Relaxed structures: BaScRhO6

Biaxial strain was applied to BaScRhO6 in the (0001) plane. Positive strain is tensile. The atoms and the rest of the lattice relaxed, so that the only stress is the imposed one.

BaScRhO6 (P-31c), spin-polarized, relaxed in r2SCAN (VASP):
{"group": "P-31c", "cell": {"a": 5.343, "c": 11.289}, "sites": [["Ba", "2b", 0, 0, 0], ["O", "12i", 0.0263, 0.3967, 0.8476], ["Rh", "2d", "1/3", "2/3", 0.75], ["Sc", "2c", "1/3", "2/3", 0.25]]}

BaScRhO6 (P-31c), spin-polarized, relaxed in PBEsol (Quantum ESPRESSO):
{"group": "P-31c", "cell": {"a": 5.31, "c": 11.281}, "sites": [["Ba", "2b", 0, 0, 0], ["O", "12i", 0.0244, 0.3924, 0.8473], ["Rh", "2d", "1/3", "2/3", 0.75], ["Sc", "2c", "1/3", "2/3", 0.25]]}

BaScRhO6 (P-31c), -1% biaxial strain in the (0001) plane, spin-polarized, relaxed in r2SCAN (VASP):
{"group": "P-31c", "cell": {"a": 5.29, "c": 11.433}, "sites": [["Ba", "2b", 0, 0, 0], ["O", "12i", 0.0258, 0.3933, 0.8468], ["Rh", "2d", "1/3", "2/3", 0.75], ["Sc", "2c", "1/3", "2/3", 0.25]]}

BaScRhO6 (P-31c), -1% biaxial strain in the (0001) plane, spin-polarized, relaxed in PBEsol (Quantum ESPRESSO) (doubtful):
{"group": "P-31c", "cell": {"a": 5.257, "c": 11.454}, "sites": [["Ba", "2b", 0, 0, 0], ["O", "12i", 0.024, 0.3853, 0.8453], ["Rh", "2d", "1/3", "2/3", 0.75], ["Sc", "2c", "1/3", "2/3", 0.25]]}

BaScRhO6 (P-31c), -2% biaxial strain in the (0001) plane, spin-polarized, relaxed in r2SCAN (VASP):
{"group": "P-31c", "cell": {"a": 5.236, "c": 11.579}, "sites": [["Ba", "2b", 0, 0, 0], ["O", "12i", 0.0254, 0.3895, 0.8459], ["Rh", "2d", "1/3", "2/3", 0.75], ["Sc", "2c", "1/3", "2/3", 0.25]]}

BaScRhO6 (P-31c), -2% biaxial strain in the (0001) plane, spin-polarized, relaxed in PBEsol (Quantum ESPRESSO) (doubtful):
{"group": "P-31c", "cell": {"a": 5.204, "c": 11.586}, "sites": [["Ba", "2b", 0, 0, 0], ["O", "12i", 0.0235, 0.3821, 0.8448], ["Rh", "2d", "1/3", "2/3", 0.75], ["Sc", "2c", "1/3", "2/3", 0.25]]}

BaScRhO6 (P-31c), -3% biaxial strain in the (0001) plane, spin-polarized, relaxed in r2SCAN (VASP):
{"group": "P-31c", "cell": {"a": 5.183, "c": 11.722}, "sites": [["Ba", "2b", 0, 0, 0], ["O", "12i", 0.0249, 0.3855, 0.8451], ["Rh", "2d", "1/3", "2/3", 0.75], ["Sc", "2c", "1/3", "2/3", 0.25]]}

BaScRhO6 (P-31c), -3% biaxial strain in the (0001) plane, spin-polarized, relaxed in PBEsol (Quantum ESPRESSO) (doubtful):
{"group": "P-31c", "cell": {"a": 5.151, "c": 11.717}, "sites": [["Ba", "2b", 0, 0, 0], ["O", "12i", 0.023, 0.3788, 0.8443], ["Rh", "2d", "1/3", "2/3", 0.75], ["Sc", "2c", "1/3", "2/3", 0.25]]}

BaScRhO6 (P-31c), -3% biaxial strain in the (0001) plane, other dimensions held, spin-polarized, relaxed in r2SCAN (VASP):
{"group": "P-31c", "cell": {"a": 5.183, "c": 11.29}, "sites": [["Ba", "2b", 0, 0, 0], ["O", "12i", 0.0244, 0.39, 0.8487], ["Rh", "2d", "1/3", "2/3", 0.75], ["Sc", "2c", "1/3", "2/3", 0.25]]}

BaScRhO6 (P-31c), -3% biaxial strain in the (0001) plane, other dimensions held, spin-polarized, relaxed in PBEsol (Quantum ESPRESSO):
{"group": "P-31c", "cell": {"a": 5.151, "c": 11.281}, "sites": [["Ba", "2b", 0, 0, 0], ["O", "12i", 0.0224, 0.3856, 0.8484], ["Rh", "2d", "1/3", "2/3", 0.75], ["Sc", "2c", "1/3", "2/3", 0.25]]}
